Relaxed structures: BiSeBr

One point defect at a time was put into a sheet of BiSeBr: Se vacancy; Br vacancy; Bi-on-Br antisite. The perfect cell has 36 atoms. Its lattice was held, and the atoms relaxed.

A sheet of BiSeBr, relaxed in HSE06:
36
Lattice="0 14.3441 0 -12.4224 -7.1721 0 0 0 16.537" pbc="T T F"
Br -10.352 -5.977 6.561
Br -8.282 -2.391 6.561
Br -4.141 -2.391 6.561
Br -10.352 1.195 6.561
Br -6.211 1.195 6.561
Br -2.07 1.195 6.561
Br -8.282 4.781 6.561
Br -4.141 4.781 6.561
Br 0 4.781 6.561
Br -6.211 8.367 6.561
Br -2.07 8.367 6.561
Br 0 11.953 6.561
Bi -10.352 -3.586 8.456
Bi -6.211 -3.586 8.456
Bi -8.282 0 8.456
Bi -4.141 0 8.456
Bi 0 0 8.456
Bi -10.352 3.586 8.456
Bi -6.211 3.586 8.456
Bi -2.07 3.586 8.456
Bi -8.282 7.172 8.456
Bi -4.141 7.172 8.456
Bi 0 7.172 8.456
Bi -2.07 10.758 8.456
Se -8.282 -4.781 9.987
Se -10.352 -1.195 9.987
Se -6.211 -1.195 9.987
Se -2.07 -1.195 9.987
Se -8.282 2.391 9.987
Se -4.141 2.391 9.987
Se 0 2.391 9.987
Se -10.352 5.977 9.987
Se -6.211 5.977 9.987
Se -2.07 5.977 9.987
Se -4.141 9.563 9.987
Se 0 9.563 9.987

A neutral Se vacancy in a sheet of BiSeBr, 36-atom cell, relaxed in HSE06:
35
Lattice="0 14.3441 0 -12.4224 -7.1721 0 0 0 16.537" pbc="T T F"
Br -10.405 -5.946 6.543
Br -2.017 1.226 6.543
Br 0 4.72 6.543
Br -8.368 -2.44 6.605
Br -10.344 1.223 6.564
Br -6.239 1.188 6.564
Br -4.055 4.732 6.605
Br -8.261 4.761 6.564
Br -6.183 8.36 6.564
Br -2.078 8.395 6.564
Br -4.161 11.933 6.564
Br 0 12.053 6.605
Bi -10.503 -3.673 8.471
Bi -6.241 -3.603 8.453
Bi -8.311 -0.017 8.453
Bi -4.151 -0.006 8.47
Bi 0 0.175 8.471
Bi -1.919 3.499 8.471
Bi -10.352 3.62 8.453
Bi -6.182 3.57 8.453
Bi -8.272 7.166 8.47
Bi -4.112 7.155 8.453
Bi 0 7.184 8.47
Bi -2.07 10.792 8.453
Se -8.338 -4.795 9.969
Se -10.392 -1.237 9.969
Se -6.213 -1.196 9.98
Se -2.054 -1.14 9.969
Se -8.282 2.391 9.967
Se -4.085 2.377 9.969
Se -2.031 5.935 9.969
Se -10.368 6.032 9.969
Se -6.209 5.976 9.98
Se -4.141 9.563 9.967
Se 0 9.565 9.98

A neutral Se vacancy in a sheet of BiSeBr, 36-atom cell, relaxed in PBEsol:
35
Lattice="0 14.2277 0 -12.3215 -7.1138 0 0 0 16.537" pbc="T T F"
Br -10.3 -5.91 6.522
Br -2.022 1.204 6.522
Br 0 4.706 6.522
Br -8.294 -2.417 6.602
Br -10.262 1.213 6.562
Br -6.187 1.177 6.562
Br -8.194 4.724 6.562
Br -4.027 4.696 6.602
Br -6.135 8.291 6.562
Br -2.059 8.326 6.562
Br -4.128 11.838 6.562
Br 0 11.949 6.602
Bi -10.421 -3.645 8.458
Bi -6.191 -3.57 8.453
Bi -8.24 -0.019 8.453
Bi -4.111 -0.002 8.451
Bi 0 0.176 8.458
Bi -6.131 3.544 8.453
Bi -1.901 3.469 8.458
Bi -10.272 3.589 8.453
Bi -8.21 7.111 8.451
Bi -4.081 7.094 8.453
Bi 0 7.119 8.451
Bi -2.05 10.703 8.453
Se -8.283 -4.749 9.981
Se -10.308 -1.241 9.981
Se -6.159 -1.185 9.998
Se -2.025 -1.123 9.981
Se -8.214 2.371 9.989
Se -4.039 2.364 9.981
Se -6.163 5.929 9.998
Se -2.014 5.873 9.981
Se -10.296 5.991 9.981
Se -4.107 9.485 9.989
Se 0 9.483 9.998

A neutral Se vacancy in a sheet of BiSeBr, 36-atom cell, relaxed in r2SCAN:
35
Lattice="0 14.3942 0 -12.4657 -7.1971 0 0 0 16.537" pbc="T T F"
Br -10.434 -5.971 6.536
Br -2.032 1.226 6.536
Br 0 4.745 6.536
Br -8.389 -2.445 6.592
Br -10.383 1.224 6.555
Br -6.257 1.191 6.555
Br -8.291 4.782 6.555
Br -4.076 4.753 6.592
Br -6.209 8.388 6.555
Br -2.082 8.421 6.555
Br -4.174 11.979 6.555
Br 0 12.086 6.592
Bi -10.536 -3.684 8.478
Bi -6.261 -3.612 8.454
Bi -8.337 -0.018 8.454
Bi -4.163 -0.005 8.47
Bi 0 0.171 8.478
Bi -1.929 3.513 8.478
Bi -10.39 3.63 8.454
Bi -6.204 3.585 8.454
Bi -8.302 7.192 8.47
Bi -4.129 7.179 8.454
Bi 0 7.206 8.47
Bi -2.075 10.827 8.454
Se -8.366 -4.807 9.977
Se -10.424 -1.243 9.977
Se -6.236 -1.201 9.988
Se -2.058 -1.146 9.977
Se -8.31 2.399 9.975
Se -4.099 2.39 9.977
Se -6.23 5.996 9.988
Se -2.042 5.954 9.977
Se -10.408 6.051 9.977
Se -4.155 9.596 9.975
Se 0 9.599 9.988

A neutral Br vacancy in a sheet of BiSeBr, 36-atom cell, spin-polarized, relaxed in HSE06:
35
Lattice="0 14.3441 0 -12.4224 -7.1721 0 0 0 16.537" pbc="T T F"
Br -4.192 -2.42 6.55
Br -6.211 1.195 6.523
Br -10.352 1.255 6.55
Br -4.09 4.752 6.55
Br -2.07 8.367 6.523
Br -12.39 -2.471 6.588
Br -8.314 -2.471 6.588
Br -1.985 1.207 6.588
Br -12.369 4.85 6.588
Br -8.335 4.85 6.588
Br -6.297 8.379 6.588
Bi -8.278 -0.034 8.408
Bi -4.113 0.02 8.408
Bi -6.243 3.6 8.408
Bi -0.004 7.138 8.408
Bi -4.169 7.192 8.408
Bi -2.039 10.772 8.408
Bi -12.265 -7.081 8.541
Bi -10.352 -3.767 8.541
Bi -6.206 -3.583 8.466
Bi -10.352 3.58 8.466
Bi -2.076 3.589 8.466
Bi -8.438 7.263 8.541
Se -10.352 -1.247 9.918
Se -2.025 -1.169 9.918
Se -6.256 6.003 9.918
Se -6.193 -1.168 9.953
Se -8.267 2.361 9.953
Se -4.174 2.393 9.953
Se -2.089 6.004 9.953
Se -0.014 9.533 9.953
Se -4.108 9.565 9.953
Se -8.263 -4.77 10.114
Se -0.019 2.402 10.114
Se -10.352 5.955 10.114

A neutral Br vacancy in a sheet of BiSeBr, 36-atom cell, spin-polarized, relaxed in PBEsol:
35
Lattice="0 14.2277 0 -12.3215 -7.1138 0 0 0 16.537" pbc="T T F"
Br -4.15 -2.396 6.542
Br -10.268 1.235 6.542
Br -6.161 1.186 6.515
Br -4.064 4.718 6.542
Br -2.054 8.299 6.515
Br -12.277 -2.457 6.585
Br -8.259 -2.457 6.585
Br -1.957 1.19 6.585
Br -12.269 4.824 6.585
Br -8.267 4.824 6.585
Br -6.257 8.304 6.585
Bi -8.213 -0.03 8.398
Bi -4.082 0.016 8.398
Bi -6.187 3.571 8.398
Bi -4.133 7.13 8.398
Bi -0.001 7.084 8.398
Bi -2.027 10.685 8.398
Bi -12.169 -7.026 8.524
Bi -10.268 -3.733 8.524
Bi -6.159 -3.556 8.466
Bi -10.268 3.555 8.466
Bi -2.055 3.558 8.466
Bi -8.367 7.202 8.524
Se -10.268 -1.242 9.928
Se -2.005 -1.158 9.928
Se -6.209 5.956 9.928
Se -6.141 -1.157 9.968
Se -8.199 2.34 9.968
Se -4.142 2.374 9.968
Se -2.073 5.957 9.968
Se -4.073 9.488 9.968
Se -0.015 9.454 9.968
Se -8.186 -4.726 10.126
Se -0.029 2.388 10.126
Se -10.268 5.895 10.126

A neutral Br vacancy in a sheet of BiSeBr, 36-atom cell, spin-polarized, relaxed in r2SCAN:
35
Lattice="0 14.3942 0 -12.4657 -7.1971 0 0 0 16.537" pbc="T T F"
Br -4.198 -2.423 6.543
Br -10.388 1.248 6.543
Br -6.233 1.2 6.519
Br -4.113 4.774 6.543
Br -2.078 8.397 6.519
Br -12.439 -2.468 6.576
Br -8.338 -2.468 6.576
Br -2.004 1.211 6.576
Br -12.42 4.856 6.576
Br -8.357 4.856 6.576
Br -6.306 8.408 6.576
Bi -8.307 -0.033 8.416
Bi -4.128 0.019 8.416
Bi -6.263 3.612 8.416
Bi -4.182 7.217 8.416
Bi -0.003 7.164 8.416
Bi -2.047 10.809 8.416
Bi -12.311 -7.108 8.525
Bi -10.388 -3.778 8.525
Bi -6.226 -3.595 8.468
Bi -10.388 3.591 8.468
Bi -2.085 3.603 8.468
Bi -8.466 7.287 8.525
Se -10.388 -1.257 9.927
Se -2.028 -1.171 9.927
Se -6.283 6.026 9.927
Se -6.214 -1.177 9.966
Se -8.3 2.371 9.966
Se -4.184 2.404 9.966
Se -2.096 6.02 9.966
Se -4.126 9.601 9.966
Se -0.01 9.569 9.966
Se -8.293 -4.788 10.108
Se -0.018 2.409 10.108
Se -10.388 5.977 10.108

A neutral Bi-on-Br antisite in a sheet of BiSeBr, 36-atom cell, spin-polarized, relaxed in HSE06:
36
Lattice="0 14.3441 0 -12.4224 -7.1721 0 0 0 16.537" pbc="T T F"
Bi -10.352 -5.977 6.216
Br -4.221 -2.437 6.533
Br -6.211 1.195 6.503
Br -10.352 1.288 6.533
Br -4.06 4.735 6.533
Br -2.07 8.367 6.503
Br -12.355 -2.483 6.595
Br -8.349 -2.483 6.595
Br -1.957 1.183 6.595
Br -12.376 4.886 6.595
Br -8.328 4.886 6.595
Br -6.324 8.355 6.595
Bi -12.408 0.01 8.415
Bi -8.296 0.01 8.415
Bi -4.142 -0.018 8.415
Bi -6.195 3.594 8.415
Bi -4.139 7.155 8.415
Bi -2.086 10.766 8.415
Bi -6.223 -3.593 8.469
Bi -10.352 3.599 8.469
Bi -2.059 3.579 8.469
Bi -12.328 -7.117 8.591
Bi -10.352 -3.695 8.591
Bi -8.376 7.227 8.591
Se -2.165 -1.25 9.977
Se -6.223 -1.17 9.95
Se -10.352 -1.086 9.977
Se -8.254 2.388 9.95
Se -4.157 2.368 9.95
Se -6.116 5.922 9.977
Se -2.059 6.002 9.95
Se -4.125 9.54 9.95
Se -0.027 9.56 9.95
Se -8.258 -4.768 10.123
Se -0.024 2.404 10.123
Se -10.352 5.949 10.123

A neutral Bi-on-Br antisite in a sheet of BiSeBr, 36-atom cell, spin-polarized, relaxed in PBEsol:
36
Lattice="0 14.2277 0 -12.3215 -7.1138 0 0 0 16.537" pbc="T T F"
Bi -10.268 -5.928 6.317
Br -4.196 -2.423 6.509
Br -6.161 1.186 6.475
Br -10.268 1.288 6.509
Br -4.018 4.691 6.509
Br -2.054 8.299 6.475
Br -12.223 -2.487 6.597
Br -8.313 -2.487 6.597
Br -1.904 1.158 6.597
Br -12.27 4.886 6.597
Br -8.265 4.886 6.597
Br -6.31 8.272 6.597
Bi -12.305 0.01 8.38
Bi -8.231 0.01 8.38
Bi -4.107 -0.02 8.38
Bi -6.144 3.567 8.38
Bi -4.107 7.094 8.38
Bi -2.071 10.68 8.38
Bi -6.18 -3.568 8.464
Bi -2.035 3.546 8.464
Bi -10.268 3.579 8.464
Bi -12.23 -7.061 8.622
Bi -10.268 -3.662 8.622
Bi -8.306 7.167 8.622
Se -6.174 -1.151 9.945
Se -4.13 2.343 9.945
Se -8.178 2.366 9.945
Se -2.04 5.963 9.945
Se -4.084 9.456 9.945
Se -0.036 9.479 9.945
Se -2.177 -1.257 9.987
Se -10.268 -1.044 9.987
Se -6.038 5.857 9.987
Se -8.165 -4.714 10.169
Se -0.049 2.4 10.169
Se -10.268 5.871 10.169

A neutral Bi-on-Br antisite in a sheet of BiSeBr, 36-atom cell, spin-polarized, relaxed in r2SCAN:
36
Lattice="0 14.3942 0 -12.4657 -7.1971 0 0 0 16.537" pbc="T T F"
Bi -10.388 -5.998 6.196
Br -4.224 -2.439 6.53
Br -6.233 1.2 6.504
Br -10.388 1.279 6.53
Br -4.087 4.758 6.53
Br -2.078 8.397 6.504
Br -12.408 -2.475 6.581
Br -8.368 -2.475 6.581
Br -1.983 1.187 6.581
Br -12.429 4.886 6.581
Br -8.347 4.886 6.581
Br -6.327 8.385 6.581
Bi -12.452 0.009 8.426
Bi -8.324 0.009 8.426
Bi -4.156 -0.016 8.426
Bi -6.218 3.606 8.426
Bi -4.154 7.181 8.426
Bi -2.092 10.803 8.426
Bi -6.242 -3.604 8.471
Bi -10.388 3.609 8.471
Bi -2.068 3.593 8.471
Bi -12.373 -7.144 8.57
Bi -10.388 -3.705 8.57
Bi -8.403 7.25 8.57
Se -6.244 -1.18 9.966
Se -2.162 -1.248 9.987
Se -10.388 -1.102 9.987
Se -8.288 2.399 9.966
Se -4.166 2.38 9.966
Se -6.148 5.949 9.987
Se -2.066 6.017 9.966
Se -4.144 9.577 9.966
Se -0.023 9.596 9.966
Se -8.29 -4.786 10.114
Se -0.02 2.411 10.114
Se -10.388 5.974 10.114
